Computed properties of Sc4RhNi2Ga (R-3m)

This crystal was modelled from Sc4RhPd2Ga (R-3m) by replacing Pd by Ni.

Structure relaxed by r2SCAN in the program VASP. Also run on that structure: vdW-DF3-opt2 (Quantum ESPRESSO). Relaxed separately: PBEsol (VASP) and the machine-learned potential MACE-MPA-0.

Computing times, on virtual CPUs of a shared Intel Xeon server
Method | k-points | One run
r2SCAN (VASP) | 10×10×10 | not given
r2SCAN (GPAW) | 10×10×10 | 43 min on 8 CPUs
PBEsol (VASP) | 10×10×10 | not given
vdW-DF3-opt2 (Quantum ESPRESSO) | 10×10×10 | not given
MACE-MPA-0 | n/a | under 1 s on 1 CPU
One run is the wall time to compute the 8-atom cell from scratch, at fixed geometry with those k-points, plus any analysis of its bands, orbitals and charges, which differs between methods.

The properties listed below are for a state with no moment on Ni. vdW-DF3-opt2 is a nonlocal van der Waals functional of the third generation, whose exchange and kernel were fitted together to molecular dimers. The density of states is a broadened average over interpolated bands, and can be 20% or more from the value at the Fermi level itself.

Property | r2SCAN | PBEsol | MACE-MPA-0 | vdW-DF3-opt2
Formation energy (eV/atom) | −0.672 | −0.646 | −0.650 | n/a
Volume per atom (Å³) | 16.76 | 16.32 | 16.93 | n/a
Bulk modulus (GPa) | n/a | n/a | 102 | n/a
Density of states at E_F (states/eV per atom) | 0.57 | 0.63 | n/a | 0.64

It has no band gap in r2SCAN, and the states at the Fermi level are mainly Ni d and Sc d.

At 0 K, MACE-MPA-0 finds no imaginary vibration in a supercell of 64 atoms.

The crystal is trigonal (R-3m). Its primitive cell in extended XYZ format, in Å:
8
Lattice="-2.2765 3.943 0 2.2765 3.943 0 -2.2765 -1.3143 -7.4706" pbc="T T T"
Sc 0 2.629 -4.743
Sc -2.276 3.943 -2.728
Sc -2.276 1.314 -6.59
Sc 0 5.257 -0.881
Ga -2.276 1.314 -3.735
Rh 0 0 0
Ni 0 2.629 -1.901
Ni -2.276 3.943 -5.569